Relaxed structures: TaW3Si8

Shear strain was applied to TaW3Si8 between [001] and [010]. The strain is the decrease of the right angle between them, in hundredths of a radian. Indices refer to the conventional cell of the ordered crystal (C2/m). On the tetragonal axes of the simpler crystal in which Ta and W aren't told apart, [001] is of the type <111> and [010] is of the type <110>. Only the atoms relaxed in the strained cells.

TaW3Si8 (C2/m), relaxed in r2SCAN (VASP):
{"group": "C2/m", "cell": {"a": 9.108, "b": 9.129, "c": 4.553, "beta": 119.84}, "sites": [["Si", "4i", 0.1657, 0.5, 0.1622], ["Si", "4i", 0.169, 0, 0.1706], ["Si", "8j", 0.0827, 0.2517, 0.3339], ["Ta", "2c", 0, 0, 0.5], ["W", "2d", 0, 0.5, 0.5], ["W", "4e", 0.25, 0.25, 0]]}

TaW3Si8 (C2/m), relaxed in PBEsol (GPAW):
{"group": "C2/m", "cell": {"a": 9.107, "b": 9.108, "c": 4.56, "beta": 119.94}, "sites": [["Si", "4i", 0.1657, 0.5, 0.1687], ["Si", "4i", 0.1687, 0, 0.167], ["Si", "8j", 0.0829, 0.2516, 0.832], ["Ta", "2c", 0, 0, 0.5], ["W", "2d", 0, 0.5, 0.5], ["W", "4f", 0.25, 0.25, 0.5]]}

TaW3Si8 (C2/m), +1.2% shear strain between [001] and [010], relaxed in r2SCAN (VASP):
{"group": "P-1", "cell": {"a": 4.553, "b": 6.428, "c": 6.436, "alpha": 75.78, "beta": 69.7, "gamma": 69.88}, "sites": [["Si", "2i", 0.0003, 0.8313, 0.6659], ["Si", "2i", 0.0014, 0.8311, 0.1692], ["Si", "2i", 0.4963, 0.3345, 0.6658], ["Si", "2i", 0.4968, 0.3348, 0.1692], ["Ta", "1d", 0.5, 0, 0], ["W", "1c", 0, 0.5, 0], ["W", "1f", 0.5, 0, 0.5], ["W", "1g", 0, 0.5, 0.5]]}

TaW3Si8 (C2/m), +1.2% shear strain between [001] and [010], relaxed in PBEsol (GPAW):
{"group": "P-1", "cell": {"a": 4.56, "b": 6.421, "c": 6.426, "alpha": 75.8, "beta": 69.67, "gamma": 69.79}, "sites": [["Si", "2i", 0.0005, 0.6658, 0.8315], ["Si", "2i", 0.0016, 0.1688, 0.8314], ["Si", "2i", 0.4968, 0.6658, 0.3345], ["Si", "2i", 0.4973, 0.1689, 0.3348], ["Ta", "1d", 0.5, 0, 0], ["W", "1b", 0, 0, 0.5], ["W", "1e", 0.5, 0.5, 0], ["W", "1g", 0, 0.5, 0.5]]}

TaW3Si8 (C2/m), +2.4% shear strain between [001] and [010], relaxed in r2SCAN (VASP):
{"group": "P-1", "cell": {"a": 4.554, "b": 6.409, "c": 6.417, "alpha": 76.05, "beta": 70.16, "gamma": 70.34}, "sites": [["Si", "2i", 0, 0.1685, 0.3338], ["Si", "2i", 0.0012, 0.8313, 0.1694], ["Si", "2i", 0.4962, 0.3346, 0.666], ["Si", "2i", 0.4965, 0.3351, 0.1695], ["Ta", "1d", 0.5, 0, 0], ["W", "1c", 0, 0.5, 0], ["W", "1f", 0.5, 0, 0.5], ["W", "1g", 0, 0.5, 0.5]]}

TaW3Si8 (C2/m), +2.4% shear strain between [001] and [010], relaxed in PBEsol (GPAW):
{"group": "P-1", "cell": {"a": 4.56, "b": 6.402, "c": 6.407, "alpha": 76.07, "beta": 70.13, "gamma": 70.25}, "sites": [["Si", "2i", 0.0002, 0.6662, 0.8318], ["Si", "2i", 0.0014, 0.169, 0.8316], ["Si", "2i", 0.4967, 0.6659, 0.3346], ["Si", "2i", 0.497, 0.1691, 0.3351], ["Ta", "1d", 0.5, 0, 0], ["W", "1b", 0, 0, 0.5], ["W", "1e", 0.5, 0.5, 0], ["W", "1g", 0, 0.5, 0.5]]}

TaW3Si8 (C2/m), +3.6% shear strain between [001] and [010], relaxed in r2SCAN (VASP):
{"group": "P-1", "cell": {"a": 4.554, "b": 6.39, "c": 6.398, "alpha": 76.31, "beta": 70.62, "gamma": 70.79}, "sites": [["Si", "2i", 0.0003, 0.1682, 0.3334], ["Si", "2i", 0.001, 0.8314, 0.1696], ["Si", "2i", 0.496, 0.3348, 0.6661], ["Si", "2i", 0.4961, 0.3354, 0.1697], ["Ta", "1d", 0.5, 0, 0], ["W", "1c", 0, 0.5, 0], ["W", "1f", 0.5, 0, 0.5], ["W", "1g", 0, 0.5, 0.5]]}

TaW3Si8 (C2/m), +3.6% shear strain between [001] and [010], relaxed in PBEsol (GPAW):
{"group": "P-1", "cell": {"a": 4.56, "b": 6.383, "c": 6.387, "alpha": 76.34, "beta": 70.59, "gamma": 70.7}, "sites": [["Si", "2i", 0.0001, 0.3335, 0.168], ["Si", "2i", 0.0012, 0.1691, 0.8317], ["Si", "2i", 0.4965, 0.6661, 0.3347], ["Si", "2i", 0.4967, 0.1693, 0.3353], ["Ta", "1d", 0.5, 0, 0], ["W", "1b", 0, 0, 0.5], ["W", "1e", 0.5, 0.5, 0], ["W", "1g", 0, 0.5, 0.5]]}
